Relaxed structures: PdCuAsO

In PdCuAsO, every O atom was replaced by S or Se. Each began in the structure of PdCuAsO, and the atoms and the lattice relaxed within its symmetry.

PdCuAsO (P4/nmm), relaxed in PBEsol (our DFT code):
{"group": "P4/nmm", "origin": 2, "cell": {"a": 3.879, "c": 8.62}, "sites": [["As", "2c", 0.25, 0.25, 0.8233], ["Cu", "2c", 0.25, 0.25, 0.5416], ["O", "2b", 0.25, 0.75, 0.5], ["Pd", "2a", 0.25, 0.75, 0]]}

PdCuAsO (P4/nmm), relaxed in LDA (Quantum ESPRESSO):
{"group": "P4/nmm", "origin": 2, "cell": {"a": 3.842, "c": 8.535}, "sites": [["As", "2c", 0.25, 0.25, 0.8205], ["Cu", "2c", 0.25, 0.25, 0.5406], ["O", "2b", 0.25, 0.75, 0.5], ["Pd", "2a", 0.25, 0.75, 0]]}

PdCuAsO (P4/nmm), relaxed in OFR2 (VASP):
{"group": "P4/nmm", "origin": 2, "cell": {"a": 3.892, "c": 8.597}, "sites": [["As", "2c", 0.25, 0.25, 0.8234], ["Cu", "2c", 0.25, 0.25, 0.5394], ["O", "2b", 0.25, 0.75, 0.5], ["Pd", "2a", 0.25, 0.75, 0]]}

PdCuAsO (P4/nmm), relaxed in HISS (our DFT code):
{"group": "P4/nmm", "origin": 2, "cell": {"a": 3.93, "c": 8.835}, "sites": [["As", "2c", 0.25, 0.25, 0.8377], ["Cu", "2c", 0.25, 0.25, 0.5036], ["O", "2b", 0.25, 0.75, 0.5], ["Pd", "2a", 0.25, 0.75, 0]]}

PdCuAsO (P4/nmm), relaxed in HSE06 (our DFT code):
{"group": "P4/nmm", "origin": 2, "cell": {"a": 3.944, "c": 8.776}, "sites": [["As", "2c", 0.25, 0.25, 0.8349], ["Cu", "2c", 0.25, 0.25, 0.5095], ["O", "2b", 0.25, 0.75, 0.5], ["Pd", "2a", 0.25, 0.75, 0]]}

PdCuAsS (P4/nmm), unstable to distortion according to a learned potential, relaxed in PBEsol (our DFT code):
{"group": "P4/nmm", "origin": 2, "cell": {"a": 4.25, "c": 8.934}, "sites": [["As", "2c", 0.25, 0.25, 0.8609], ["Cu", "2c", 0.25, 0.25, 0.5926], ["Pd", "2a", 0.25, 0.75, 0], ["S", "2b", 0.25, 0.75, 0.5]]}

PdCuAsS (P4/nmm), unstable to distortion according to a learned potential, relaxed in HSE06 (our DFT code):
{"group": "P4/nmm", "origin": 2, "cell": {"a": 4.388, "c": 8.749}, "sites": [["As", "2c", 0.25, 0.25, 0.8763], ["Cu", "2c", 0.25, 0.25, 0.5858], ["Pd", "2a", 0.25, 0.75, 0], ["S", "2b", 0.25, 0.75, 0.5]]}

PdCuAsSe (P4/nmm), unstable to distortion according to a learned potential, relaxed in PBEsol (our DFT code):
{"group": "P4/nmm", "origin": 2, "cell": {"a": 4.406, "c": 8.89}, "sites": [["As", "2c", 0.25, 0.25, 0.8782], ["Cu", "2c", 0.25, 0.25, 0.6135], ["Pd", "2a", 0.25, 0.75, 0], ["Se", "2b", 0.25, 0.75, 0.5]]}

PdCuAsSe (P4/nmm), unstable to distortion according to a learned potential, relaxed in LDA (Quantum ESPRESSO):
{"group": "P4/nmm", "origin": 2, "cell": {"a": 4.347, "c": 8.883}, "sites": [["As", "2c", 0.25, 0.25, 0.8743], ["Cu", "2c", 0.25, 0.25, 0.6132], ["Pd", "2a", 0.25, 0.75, 0], ["Se", "2b", 0.25, 0.75, 0.5]]}

PdCuAsSe (P4/nmm), unstable to distortion according to a learned potential, relaxed in OFR2 (VASP):
{"group": "P4/nmm", "origin": 2, "cell": {"a": 4.452, "c": 8.753}, "sites": [["As", "2c", 0.25, 0.25, 0.8803], ["Cu", "2c", 0.25, 0.25, 0.6103], ["Pd", "2a", 0.25, 0.75, 0], ["Se", "2b", 0.25, 0.75, 0.5]]}

PdCuAsSe (P4/nmm), unstable to distortion according to a learned potential, relaxed in HISS (our DFT code):
{"group": "P4/nmm", "origin": 2, "cell": {"a": 4.439, "c": 8.943}, "sites": [["As", "2c", 0.25, 0.25, 0.8875], ["Cu", "2c", 0.25, 0.25, 0.6179], ["Pd", "2a", 0.25, 0.75, 0], ["Se", "2b", 0.25, 0.75, 0.5]]}

PdCuAsSe (P4/nmm), unstable to distortion according to a learned potential, relaxed in HSE06 (our DFT code):
{"group": "P4/nmm", "origin": 2, "cell": {"a": 4.457, "c": 8.963}, "sites": [["As", "2c", 0.25, 0.25, 0.8863], ["Cu", "2c", 0.25, 0.25, 0.616], ["Pd", "2a", 0.25, 0.75, 0], ["Se", "2b", 0.25, 0.75, 0.5]]}
